Relaxed structures from a DFT study of interstitial H in SrBi2Ta2O9 (Cmc21)

They can include metastable forms and reference structures, such as a clean host or a free molecule. Learned potentials proposed many of the starting structures, and made any amorphous part.

A periodic cell (Bi16HO72Sr8Ta16, charge +1), relaxed in r2SCAN:
113
Lattice="0 0 -11.1166 0 11.1055 -5.5583 12.5713 -2.7764 0" pbc="T T T"
O 10.468 8.405 -15.504
O 1.704 8.379 -15.399
O 6.299 8.425 -15.118
O 12.564 3.925 -14.088
O 8.622 4.546 -14.109
O 3.953 7.305 -14.099
Ta 10.472 4.17 -14.006
Sr 12.548 6.91 -13.986
Ta 2.092 6.954 -14.013
Bi 5.049 4.045 -13.537
Bi 7.564 6.767 -13.52
Bi 5.005 9.462 -13.54
O 2.092 5.458 -12.751
O 10.479 2.685 -12.733
O 10.46 8.244 -12.749
O 1.712 2.711 -12.604
O 10.867 5.489 -12.616
O 1.696 8.263 -12.619
O 6.325 2.698 -12.36
O 6.29 5.47 -12.327
O 6.303 8.234 -12.332
O 3.974 3.82 -11.371
O 8.62 1.012 -11.325
O 0.016 4.364 -11.255
O 8.626 6.567 -11.323
O 3.946 9.296 -11.329
O 0.011 9.966 -11.321
Sr 12.559 -1.39 -11.239
Ta 10.463 1.371 -11.224
Ta 2.124 4.163 -11.237
Sr 0.001 6.915 -11.204
Ta 10.477 6.93 -11.23
Ta 2.099 9.698 -11.222
Bi 5.085 1.579 -10.868
Bi 7.506 -1.192 -10.775
Bi 7.559 4.358 -10.735
Bi 5.027 7.124 -10.737
O 2.126 0.078 -9.963
O 10.46 2.843 -9.951
O 2.13 5.635 -9.966
O 10.475 8.4 -9.954
O 10.863 0.023 -9.832
O 1.81 2.812 -9.814
O 10.882 5.598 -9.849
O 1.694 8.377 -9.838
O 6.254 0.129 -9.587
O 6.28 2.89 -9.57
O 6.298 8.434 -9.554
O 6.284 5.657 -9.529
O 8.572 -1.027 -8.51
O 0.031 1.121 -8.512
O 3.998 1.698 -8.452
O 8.625 4.562 -8.549
O 0.003 6.695 -8.523
O 3.952 7.334 -8.538
Ta 10.396 -1.37 -8.447
Ta 1.949 1.367 -8.445
Sr 12.566 1.411 -8.435
Ta 10.474 4.186 -8.448
Ta 2.096 6.955 -8.446
Sr -0.001 9.733 -8.425
H 4.601 1.127 -7.957
Bi 7.529 1.248 -7.974
Bi 5.078 4.093 -7.985
Bi 7.569 6.81 -7.972
Bi 5.016 9.536 -7.984
O 2.158 -0.101 -7.2
O 10.457 2.693 -7.188
O 2.111 5.457 -7.196
O 10.446 8.251 -7.182
O 10.88 -0.07 -7.073
O 1.706 2.704 -7.051
O 10.875 5.501 -7.06
O 1.695 8.267 -7.055
O 6.194 -0.04 -6.823
O 6.288 2.717 -6.8
O 6.288 5.502 -6.775
O 6.309 8.266 -6.775
O 8.616 0.999 -5.8
O 3.959 3.818 -5.75
O 8.623 6.566 -5.772
O 3.952 9.331 -5.779
Ta 10.47 1.376 -5.679
O 12.561 1.62 -5.746
Ta 2.106 4.156 -5.672
Ta 10.477 6.935 -5.668
Ta 2.105 9.705 -5.676
O -0.001 9.966 -5.74
Sr 12.553 -1.391 -5.613
Sr 12.569 4.15 -5.65
Bi 7.502 -1.179 -5.218
Bi 7.575 4.37 -5.183
Bi 5.042 7.118 -5.205
Bi 5.018 1.624 -5.144
O 2.123 0.078 -4.408
O 10.44 2.84 -4.398
O 2.098 5.631 -4.406
O 10.859 0.046 -4.288
O 1.707 2.825 -4.283
O 10.863 5.592 -4.289
O 6.258 0.116 -4
O 6.33 2.888 -3.984
O 6.287 5.66 -3.997
O 8.606 -1.01 -3.01
O 0.002 1.155 -2.952
O 3.957 1.786 -2.982
Ta 10.454 -1.371 -2.895
Ta 2.105 1.406 -2.889
Sr 0.001 4.166 -2.869
Bi 7.559 1.22 -2.449
O 2.122 -0.093 -1.636
O 10.86 -0.056 -1.503
O 6.255 -0.053 -1.23

A periodic cell (Bi16HO72Sr8Ta16, charge -1), relaxed in r2SCAN:
113
Lattice="0 0 -11.1166 0 11.1055 -5.5583 12.5713 -2.7764 0" pbc="T T T"
O 10.467 8.411 -15.514
O 1.708 8.386 -15.378
O 6.296 8.437 -15.116
O 12.555 3.909 -14.099
O 8.627 4.585 -14.106
O 3.945 7.332 -14.085
Ta 10.476 4.185 -14.001
Ta 2.099 6.94 -13.982
Sr 0 9.737 -13.984
Bi 5.049 3.994 -13.581
Bi 7.55 6.784 -13.536
Bi 5.017 9.537 -13.541
O 2.105 5.437 -12.755
O 10.45 2.687 -12.745
O 10.454 8.236 -12.741
O 1.684 2.699 -12.598
O 10.876 5.491 -12.601
O 1.663 8.2 -12.57
O 6.35 2.726 -12.385
O 6.275 5.481 -12.343
O 6.291 8.245 -12.343
O 3.932 9.328 -11.351
O 8.628 0.998 -11.325
O 12.568 1.629 -11.293
O 3.955 3.77 -11.34
O 8.616 6.573 -11.335
O 12.552 7.177 -11.254
Ta 10.473 1.375 -11.226
Ta 2.105 4.126 -11.187
Sr 12.564 4.141 -11.175
Ta 10.469 6.933 -11.217
Ta 2.081 9.697 -11.236
Sr 0.046 1.385 -11.13
Bi 7.565 -1.184 -10.75
Bi 5.017 1.592 -10.821
Bi 7.556 4.345 -10.803
Bi 5.032 7.118 -10.763
O 10.452 2.855 -9.957
O 2.114 5.645 -9.966
O 10.444 8.416 -9.962
O 2.146 0.093 -9.94
O 10.873 0.056 -9.832
O 1.708 2.852 -9.797
O 10.852 5.603 -9.826
O 1.693 8.386 -9.821
O 6.273 0.105 -9.569
O 6.329 2.89 -9.617
O 6.277 5.632 -9.569
O 6.308 8.406 -9.561
O 3.991 1.868 -8.86
O 3.959 7.302 -8.559
O 8.642 -0.99 -8.543
O -0.001 1.155 -8.49
O 12.563 3.926 -8.511
O 8.616 4.547 -8.537
Ta 10.509 -1.369 -8.432
Sr 12.565 1.401 -8.427
Ta 10.463 4.178 -8.437
Ta 2.109 6.97 -8.435
Sr 0.01 9.719 -8.402
Ta 2.233 1.407 -8.293
Bi 5.057 4.014 -8.069
Bi 7.538 1.193 -7.998
Bi 7.552 6.754 -7.972
Bi 5.067 9.559 -7.999
O 1.979 -0.273 -7.293
O 10.433 2.682 -7.185
O 2.11 5.479 -7.176
O 10.459 8.229 -7.193
O 1.582 2.797 -7.074
O 10.866 -0.053 -7.035
O 10.872 5.49 -7.045
O 1.72 8.272 -7.042
O 6.255 -0.086 -6.781
H 3.359 1.378 -6.815
O 6.246 2.664 -6.841
O 6.274 5.451 -6.793
O 6.305 8.228 -6.782
O 8.61 0.995 -5.755
O 3.932 3.765 -5.754
O 8.625 6.575 -5.769
Ta 10.464 1.389 -5.655
O 12.542 1.67 -5.697
Ta 2.092 4.163 -5.668
Ta 10.475 6.939 -5.663
O 3.967 9.34 -5.745
O 0.01 9.964 -5.731
Sr 12.557 -1.395 -5.63
Sr 0.02 6.955 -5.636
Ta 2.123 9.74 -5.623
Bi 4.981 1.586 -5.288
Bi 7.548 -1.198 -5.193
Bi 7.549 4.355 -5.176
Bi 5.028 7.147 -5.209
O 2.138 0.093 -4.439
O 10.397 2.869 -4.397
O 2.113 5.637 -4.401
O 10.873 0.061 -4.265
O 1.688 2.826 -4.281
O 10.871 5.605 -4.281
O 6.273 0.049 -3.974
O 6.327 2.905 -4.005
O 6.28 5.674 -4.007
O 8.639 -1.01 -2.995
O 0.002 1.129 -2.979
O 3.942 1.801 -2.952
Ta 10.486 -1.374 -2.879
Ta 2.107 1.402 -2.885
Sr 0.016 4.171 -2.851
Bi 7.542 1.214 -2.473
O 2.123 -0.099 -1.639
O 10.89 -0.072 -1.481
O 6.32 -0.116 -1.252

A periodic cell (Bi16HO72Sr8Ta16, atomic moments summing to 0.7 μB), relaxed in r2SCAN:
113
Lattice="0 0 -11.1166 0 11.1055 -5.5583 12.5713 -2.7764 0" pbc="T T T"
O 10.458 8.417 -15.527
O 1.693 8.388 -15.398
O 6.292 8.438 -15.109
O 12.563 3.917 -14.089
O 8.629 4.582 -14.115
O 3.944 7.338 -14.104
Ta 10.473 4.184 -14.009
Ta 2.098 6.958 -14.01
Sr 12.562 6.952 -13.987
Bi 5.047 4.006 -13.534
Bi 7.542 6.789 -13.528
Bi 5.023 9.554 -13.521
O 10.439 2.685 -12.76
O 2.115 5.449 -12.768
O 10.457 8.236 -12.758
O 1.7 2.704 -12.615
O 10.872 5.491 -12.613
O 1.68 8.247 -12.608
O 6.313 2.699 -12.327
O 6.276 5.476 -12.334
O 6.295 8.251 -12.331
O 8.619 1.007 -11.324
O 12.564 1.633 -11.317
O 3.947 3.785 -11.326
O 8.617 6.568 -11.326
O 12.564 7.182 -11.299
O 3.936 9.334 -11.339
Sr 12.566 -1.392 -11.206
Ta 10.468 1.381 -11.232
Ta 2.102 4.155 -11.235
Sr 12.563 4.153 -11.197
Ta 10.465 6.933 -11.229
Ta 2.084 9.701 -11.233
Bi 7.535 -1.2 -10.752
Bi 5.021 1.576 -10.756
Bi 7.542 4.346 -10.756
Bi 5.022 7.126 -10.754
O 2.098 0.094 -9.994
O 10.456 2.863 -9.973
O 2.106 5.639 -9.978
O 10.454 8.417 -9.973
O 10.864 0.056 -9.84
O 1.678 2.835 -9.845
O 10.866 5.607 -9.84
O 1.693 8.384 -9.84
O 6.302 2.879 -9.553
O 6.301 8.415 -9.553
O 6.268 0.107 -9.548
O 6.262 5.64 -9.55
O 3.929 1.785 -8.653
O 3.947 7.322 -8.559
O 8.614 -1.005 -8.536
O 0 1.151 -8.533
Ta 2.073 1.403 -8.458
O 12.568 3.92 -8.52
O 8.616 4.551 -8.549
Ta 2.099 6.951 -8.45
Ta 10.458 -1.368 -8.449
Sr 12.564 1.401 -8.426
Ta 10.462 4.181 -8.449
Sr 12.568 6.948 -8.424
Bi 7.545 1.221 -7.969
Bi 5.041 4.021 -7.992
Bi 7.543 6.779 -7.974
Bi 5.04 9.555 -7.981
O 2.059 -0.146 -7.251
O 10.442 2.68 -7.202
O 2.126 5.448 -7.205
O 10.452 8.235 -7.201
O 10.872 -0.063 -7.057
O 1.69 2.715 -7.062
O 10.866 5.489 -7.057
O 1.701 8.259 -7.055
O 6.266 -0.074 -6.759
O 6.292 2.695 -6.783
O 6.271 5.472 -6.779
O 6.302 8.247 -6.774
H 3.665 1.196 -6.668
O 8.62 1 -5.766
O 12.565 1.637 -5.751
O 8.62 6.572 -5.771
O 12.567 7.186 -5.76
O 3.95 9.339 -5.763
Ta 10.469 1.382 -5.672
O 3.954 3.771 -5.742
Ta 2.108 4.154 -5.671
Ta 10.473 6.937 -5.673
Ta 2.103 9.71 -5.677
Sr 12.562 -1.395 -5.642
Sr 12.569 4.16 -5.645
Bi 7.55 -1.209 -5.19
Bi 5.081 1.597 -5.172
Bi 7.571 4.377 -5.176
Bi 5.025 7.136 -5.192
O 2.112 0.092 -4.437
O 10.444 2.865 -4.415
O 2.11 5.641 -4.419
O 10.873 0.056 -4.282
O 1.687 2.831 -4.286
O 10.875 5.609 -4.288
O 6.284 0.065 -3.965
O 6.277 5.673 -3.997
O 6.368 2.918 -3.946
O 8.624 -1.009 -2.988
O 0.002 1.14 -2.968
O 3.949 1.781 -2.999
Ta 10.471 -1.372 -2.892
Ta 2.103 1.403 -2.899
Sr -0.001 4.173 -2.868
Bi 7.556 1.223 -2.404
O 2.126 -0.107 -1.66
O 10.871 -0.061 -1.499
O 6.275 -0.088 -1.214

A periodic cell (Bi16HO72Sr8Ta16, charge +1), relaxed in r2SCAN:
113
Lattice="0 0 -11.1166 0 11.1055 -5.5583 12.5713 -2.7764 0" pbc="T T T"
O 10.439 8.378 -15.499
O 1.711 8.373 -15.391
O 6.325 8.422 -15.117
O 12.567 3.927 -14.063
O 8.604 4.539 -14.095
O 3.96 7.325 -14.085
Ta 10.455 4.176 -13.998
Sr 12.569 6.934 -13.976
Ta 2.113 6.954 -13.997
Bi 7.553 6.756 -13.578
Bi 5.048 9.598 -13.572
Bi 4.997 3.968 -13.532
O 10.455 2.697 -12.722
O 2.123 5.451 -12.747
O 10.481 8.238 -12.717
O 1.688 2.707 -12.603
O 10.857 5.5 -12.611
O 1.706 8.253 -12.597
O 6.325 8.255 -12.382
O 6.306 2.711 -12.316
O 6.239 5.511 -12.333
O 3.967 9.355 -11.382
O 8.623 1.006 -11.322
O 3.949 3.757 -11.338
O 0.007 4.415 -11.274
O 8.609 6.571 -11.307
Sr 12.57 -1.41 -11.199
Ta 10.473 1.376 -11.216
Ta 2.103 4.148 -11.223
Sr 12.556 4.163 -11.23
Ta 10.451 6.919 -11.214
Ta 2.115 9.71 -11.228
O 0.02 9.915 -11.243
Bi 5.069 7.171 -10.932
Bi 7.574 -1.198 -10.74
Bi 5.029 1.561 -10.748
Bi 7.463 4.37 -10.743
O 2.112 0.076 -9.961
O 2.16 5.631 -9.954
O 10.457 2.839 -9.928
O 10.458 8.388 -9.935
O 10.864 0.029 -9.841
O 1.708 2.824 -9.826
O 10.859 5.569 -9.827
O 1.8 8.363 -9.807
O 6.259 8.442 -9.588
O 6.283 0.09 -9.547
O 6.282 2.864 -9.538
O 6.186 5.69 -9.545
O 12.566 -1.637 -8.527
O 8.62 -1.013 -8.541
O 3.952 1.743 -8.519
O 8.573 4.53 -8.499
O 0.03 6.669 -8.522
Ta 10.471 -1.388 -8.439
Ta 2.087 1.394 -8.443
Sr 12.548 1.356 -8.416
Ta 10.4 4.177 -8.441
H 4.661 6.554 -8.358
Ta 1.957 6.914 -8.435
Sr 12.565 6.954 -8.429
O 3.989 7.249 -8.374
Bi 7.544 6.767 -7.957
Bi 5.065 9.616 -7.968
Bi 7.566 1.195 -7.945
Bi 4.992 3.885 -7.94
O 2.086 -0.106 -7.19
O 10.462 2.694 -7.174
O 2.115 5.429 -7.196
O 10.462 8.247 -7.17
O 10.867 -0.066 -7.054
O 10.888 5.48 -7.069
O 1.689 2.696 -7.046
O 1.712 8.25 -7.047
O 6.28 -0.097 -6.765
O 6.229 5.474 -6.784
O 6.306 8.256 -6.791
O 6.303 2.663 -6.746
O 8.622 1.007 -5.766
O 3.937 3.743 -5.752
O 8.621 6.547 -5.802
O 3.961 9.358 -5.753
Ta 10.474 1.372 -5.661
O 12.568 1.627 -5.739
Ta 2.088 4.138 -5.651
Ta 10.473 6.921 -5.671
O 12.567 7.165 -5.732
Ta 2.109 9.704 -5.662
Sr 12.564 -1.422 -5.636
Sr 12.554 4.155 -5.605
Bi 7.554 -1.207 -5.168
Bi 5.02 1.549 -5.16
Bi 7.515 4.339 -5.206
Bi 5.028 7.137 -5.184
O 2.145 0.081 -4.404
O 10.456 2.835 -4.378
O 2.112 5.627 -4.402
O 10.874 0.037 -4.282
O 1.685 2.817 -4.268
O 10.853 5.587 -4.28
O 6.284 0.099 -3.963
O 6.293 2.869 -3.982
O 6.267 5.653 -3.998
O 8.621 -0.998 -2.977
O 0.003 1.132 -2.958
O 3.948 1.784 -2.962
Ta 10.471 -1.372 -2.88
Ta 2.09 1.396 -2.877
Sr 12.568 1.4 -2.857
Bi 7.564 1.247 -2.401
O 2.11 -0.106 -1.632
O 10.881 -0.052 -1.494
O 6.284 -0.066 -1.209

A periodic cell (Bi16HO72Sr8Ta16, charge -1), relaxed in r2SCAN:
113
Lattice="0 0 -11.1166 0 11.1055 -5.5583 12.5713 -2.7764 0" pbc="T T T"
O 10.459 8.455 -15.549
O 1.705 8.379 -15.409
O 6.329 8.39 -15.114
O 12.547 3.954 -14.112
O 8.62 4.536 -14.115
O 3.951 7.306 -14.072
Ta 10.479 4.186 -14.012
Ta 2.103 6.975 -14.018
Sr 0.017 9.737 -13.985
Bi 5.06 3.924 -13.516
Bi 7.551 6.762 -13.528
Bi 5.093 9.569 -13.544
O 10.448 2.676 -12.776
O 1.979 5.452 -12.801
O 10.468 8.218 -12.775
O 1.714 2.764 -12.643
O 10.867 5.484 -12.605
O 1.692 8.28 -12.621
O 6.388 8.298 -12.374
O 6.348 2.637 -12.33
O 6.268 5.456 -12.313
O 3.955 3.411 -11.366
O 8.663 0.975 -11.35
O 12.559 1.614 -11.322
O 8.624 6.557 -11.313
O 12.563 7.182 -11.29
O 3.957 9.367 -11.347
Sr 0.056 1.421 -11.2
Ta 10.535 1.388 -11.228
Ta 2.251 4.258 -11.238
H 3.563 5.579 -11.19
Sr 0.004 6.935 -11.2
Ta 10.478 6.936 -11.226
Ta 2.121 9.729 -11.236
Bi 5.058 1.503 -10.755
Bi 5.054 7.068 -10.773
Bi 7.61 -1.238 -10.718
Bi 7.567 4.323 -10.733
O 10.476 2.885 -9.982
O 10.453 8.438 -9.992
O 2.119 0.07 -9.941
O 1.699 8.357 -9.86
O 10.884 0.074 -9.821
O 1.745 2.837 -9.847
O 1.842 5.537 -9.8
O 10.868 5.62 -9.827
O 6.321 2.835 -9.556
O 6.342 0.032 -9.505
O 6.264 5.603 -9.542
O 6.407 8.44 -9.465
O 8.61 4.536 -8.564
O 3.947 7.233 -8.638
O 8.653 -1.003 -8.528
O 0.011 1.152 -8.533
Ta 2.123 1.446 -8.475
O 3.985 1.728 -8.538
Sr 0.043 4.205 -8.453
Ta 2.101 6.961 -8.452
Ta 10.509 -1.366 -8.442
O 12.532 3.985 -8.429
Ta 10.47 4.184 -8.437
Sr 0.015 9.721 -8.421
Bi 7.592 1.203 -7.953
Bi 5.066 3.977 -7.98
Bi 7.545 6.774 -7.969
Bi 5.117 9.558 -8.005
O 2.085 -0.053 -7.167
O 10.423 2.665 -7.217
O 10.449 8.225 -7.224
O 1.715 2.748 -7.07
O 2.137 5.524 -7.123
O 1.737 8.305 -7.07
O 10.902 -0.07 -7.041
O 10.818 5.497 -7.033
O 6.333 2.689 -6.77
O 6.269 5.46 -6.77
O 6.302 8.209 -6.757
O 6.292 -0.065 -6.748
O 8.649 0.992 -5.763
O 3.961 3.779 -5.762
O 0.006 4.434 -5.759
Sr 0.037 1.377 -5.651
Ta 10.501 1.384 -5.671
Ta 2.121 4.17 -5.672
O 8.611 6.601 -5.74
Sr 0.007 6.962 -5.657
Ta 10.468 6.955 -5.668
O 3.971 9.352 -5.725
Ta 2.135 9.723 -5.675
O -0.001 9.967 -5.748
Bi 7.58 -1.219 -5.176
Bi 5.065 1.552 -5.195
Bi 7.557 4.349 -5.18
Bi 5.045 7.106 -5.188
O 2.12 0.061 -4.376
O 10.456 2.882 -4.434
O 2.117 5.626 -4.385
O 10.909 0.068 -4.278
O 1.696 2.824 -4.296
O 10.856 5.64 -4.271
O 6.287 0.082 -3.981
O 6.323 2.869 -4.002
O 6.271 5.637 -3.989
O 8.659 -0.972 -2.991
O 0.014 1.132 -2.966
O 3.968 1.766 -3.006
Ta 10.507 -1.368 -2.892
Ta 2.11 1.441 -2.873
Sr 0.024 4.198 -2.856
Bi 7.632 1.184 -2.384
O 2.127 -0.046 -1.597
O 10.896 -0.077 -1.494
O 6.352 -0.146 -1.228

A periodic cell (Bi16HO72Sr8Ta16, charge -1), relaxed in r2SCAN:
113
Lattice="0 0 -11.1166 0 11.1055 -5.5583 12.5713 -2.7764 0" pbc="T T T"
O 10.479 8.386 -15.499
O 1.711 8.398 -15.399
O 6.301 8.418 -15.129
O 0.019 6.685 -14.107
O 3.945 7.352 -14.097
Ta 10.46 4.189 -14.001
O 8.632 4.577 -14.012
Sr 12.566 6.948 -13.995
Ta 2.093 6.956 -14.013
Bi 5.005 3.983 -13.655
Bi 7.517 6.755 -13.627
Bi 5.022 9.529 -13.548
O 2.143 5.446 -12.777
O 10.476 2.736 -12.684
O 10.475 8.257 -12.733
O 1.717 2.704 -12.621
O 10.927 5.504 -12.612
O 1.681 8.257 -12.612
O 6.214 2.642 -12.426
O 6.187 5.514 -12.439
O 6.315 8.259 -12.341
O 8.639 6.515 -11.389
O 8.626 1.024 -11.296
O 3.957 3.766 -11.318
O 0.024 4.399 -11.324
O 3.952 9.299 -11.345
O 0.017 9.976 -11.301
Sr 0.001 1.391 -11.219
Ta 10.473 1.383 -11.212
Ta 2.111 4.159 -11.239
Sr 12.55 4.154 -11.166
Ta 10.467 6.924 -11.231
Ta 2.098 9.707 -11.245
Bi 7.488 4.315 -10.962
Bi 7.538 -1.198 -10.783
Bi 5.009 1.566 -10.78
Bi 5.046 7.127 -10.765
O 2.164 0.111 -9.988
O 2.126 5.648 -9.988
O 10.43 8.413 -9.965
O 10.902 0.006 -9.866
O 10.552 2.75 -9.853
O 1.697 2.841 -9.841
O 10.901 5.659 -9.792
O 1.718 8.396 -9.844
H 9.053 4.448 -9.742
O 6.268 0.086 -9.576
O 6.32 2.85 -9.593
O 6.352 5.597 -9.582
O 6.321 8.416 -9.572
O 8.634 -0.991 -8.55
O 3.951 7.333 -8.561
Ta 10.479 -1.376 -8.46
O 0.026 1.128 -8.525
Ta 2.093 1.416 -8.455
O 3.953 1.813 -8.55
O 0.033 6.736 -8.503
Ta 2.073 6.958 -8.452
Sr 12.54 1.445 -8.443
Ta 10.298 4.222 -8.444
Sr 0.017 9.72 -8.429
Bi 7.544 1.212 -8.01
Bi 5.024 3.963 -8.04
Bi 5.023 9.494 -7.982
Bi 7.563 6.702 -7.949
O 8.598 4.487 -7.643
O 2.15 -0.104 -7.222
O 10.55 2.694 -7.173
O 2.132 5.446 -7.214
O 10.45 8.282 -7.168
O 10.895 -0.053 -7.07
O 1.69 2.711 -7.054
O 10.935 5.568 -7.085
O 1.73 8.274 -7.045
O 6.275 -0.08 -6.8
O 6.301 2.705 -6.802
O 6.204 5.484 -6.766
O 6.313 8.215 -6.786
O 8.631 1.027 -5.807
O 3.949 3.755 -5.786
O 3.969 9.355 -5.782
Ta 10.477 1.399 -5.696
Ta 2.102 4.161 -5.681
Sr 12.558 4.164 -5.682
O 0.022 4.417 -5.713
O 8.622 6.58 -5.738
Ta 10.483 6.926 -5.691
Ta 2.116 9.719 -5.671
O 0.023 9.985 -5.718
Sr 12.562 -1.39 -5.65
Bi 7.561 4.335 -5.375
Bi 7.537 -1.22 -5.234
Bi 5.008 1.567 -5.229
Bi 5.02 7.105 -5.208
O 2.128 0.09 -4.436
O 10.435 2.833 -4.364
O 2.164 5.65 -4.43
O 10.877 0.049 -4.3
O 1.701 2.838 -4.282
O 10.868 5.588 -4.293
O 6.265 0.085 -4.03
O 6.287 2.841 -4.034
O 6.253 5.638 -4.046
O 8.614 -0.995 -3.006
O 0.003 1.142 -2.978
O 3.942 1.766 -3.038
Ta 10.458 -1.357 -2.906
Ta 2.093 1.4 -2.906
Sr 12.563 1.4 -2.874
Bi 7.501 1.211 -2.487
O 2.126 -0.099 -1.657
O 10.868 -0.035 -1.52
O 6.279 -0.103 -1.24
